Relaxed structures: Cd2SnSSe2

The amount of Ga in Cd2SnSSe2 was varied, by putting it in place of one Cd atom (next to 6 Se) in cells of 24 and 12 atoms. In each cell the atoms and the lattice relaxed.

Cd2SnSSe2 (P3m1), relaxed in r2SCAN:
{"group": "P3m1", "cell": {"a": 4.057, "c": 9.874}, "sites": [["Cd", "1a", 0, 0, 0.9967], ["Cd", "1b", "1/3", "2/3", 0.325], ["S", "1b", "1/3", "2/3", 0.8486], ["Se", "1a", 0, 0, 0.4914], ["Se", "1c", "2/3", "1/3", 0.1637], ["Sn", "1c", "2/3", "1/3", 0.6746]]}

Cd2SnSSe2 (P3m1), relaxed in PBEsol:
{"group": "P3m1", "cell": {"a": 4.017, "c": 9.739}, "sites": [["Cd", "1a", 0, 0, 0.9966], ["Cd", "1b", "1/3", "2/3", 0.3252], ["S", "1b", "1/3", "2/3", 0.8483], ["Se", "1a", 0, 0, 0.4913], ["Se", "1c", "2/3", "1/3", 0.1634], ["Sn", "1c", "2/3", "1/3", 0.6753]]}

Ga substituting for Cd (next to 6 Se) in Cd2SnSSe2 (P3m1), 12.5% Ga, relaxed in r2SCAN:
{"group": "P3m1", "cell": {"a": 8.091, "c": 9.849}, "sites": [["Cd", "1b", "1/3", "2/3", 0.9984], ["Cd", "3d", 0.0004, 0.5002, 0.3252], ["Cd", "3d", 0.3339, 0.167, 0.9969], ["Ga", "1a", 0, 0, 0.3238], ["S", "1a", 0, 0, 0.8473], ["S", "3d", 0.5015, 0.003, 0.8488], ["Se", "1b", "1/3", "2/3", 0.4907], ["Se", "1c", "2/3", "1/3", 0.1658], ["Se", "3d", 0.1644, 0.3288, 0.1655], ["Se", "3d", 0.3294, 0.1647, 0.4901], ["Sn", "1c", "2/3", "1/3", 0.672], ["Sn", "3d", 0.1661, 0.3323, 0.6743]]}

Ga substituting for Cd (next to 6 Se) in Cd2SnSSe2 (P3m1), 12.5% Ga, relaxed in PBEsol:
{"group": "P3m1", "cell": {"a": 8.013, "c": 9.712}, "sites": [["Cd", "1b", "1/3", "2/3", 0.9985], ["Cd", "3d", 0.0002, 0.5001, 0.3256], ["Cd", "3d", 0.3335, 0.1668, 0.9971], ["Ga", "1a", 0, 0, 0.3249], ["S", "1a", 0, 0, 0.8478], ["S", "3d", 0.5015, 0.0031, 0.8479], ["Se", "1b", "1/3", "2/3", 0.4912], ["Se", "1c", "2/3", "1/3", 0.1646], ["Se", "3d", 0.1642, 0.3285, 0.1655], ["Se", "3d", 0.3278, 0.1639, 0.4885], ["Sn", "1c", "2/3", "1/3", 0.6727], ["Sn", "3d", 0.1663, 0.3327, 0.6755]]}

Ga substituting for Cd (next to 6 Se) in Cd2SnSSe2 (P3m1), 25% Ga, relaxed in r2SCAN:
12
Lattice="4.0201 0 0 -2.01 3.4815 0 0 0 19.7737" pbc="T T T"
Cd 0 0 0.017
Se 2.01 1.16 1.694
Ga 0 2.321 3.212
Se 0 0 4.805
Sn 2.01 1.16 6.613
S 0 2.321 8.354
Cd 0 0 9.825
Se 2.01 1.16 11.493
Cd 0 2.321 13.086
Se 0 0 14.761
Sn 2.01 1.16 16.569
S 0 2.321 18.326

Ga substituting for Cd (next to 6 Se) in Cd2SnSSe2 (P3m1), 25% Ga, relaxed in PBEsol:
12
Lattice="3.9844 0 0 -1.9922 3.4506 0 0 0 19.4835" pbc="T T T"
Cd 0 0 0.02
Se 1.992 1.15 1.67
Ga 0 2.3 3.167
Se 0 0 4.71
Sn 1.992 1.15 6.53
S 0 2.3 8.222
Cd 0 0 9.682
Se 1.992 1.15 11.318
Cd 0 2.3 12.899
Se 0 0 14.544
Sn 1.992 1.15 16.336
S 0 2.3 18.062
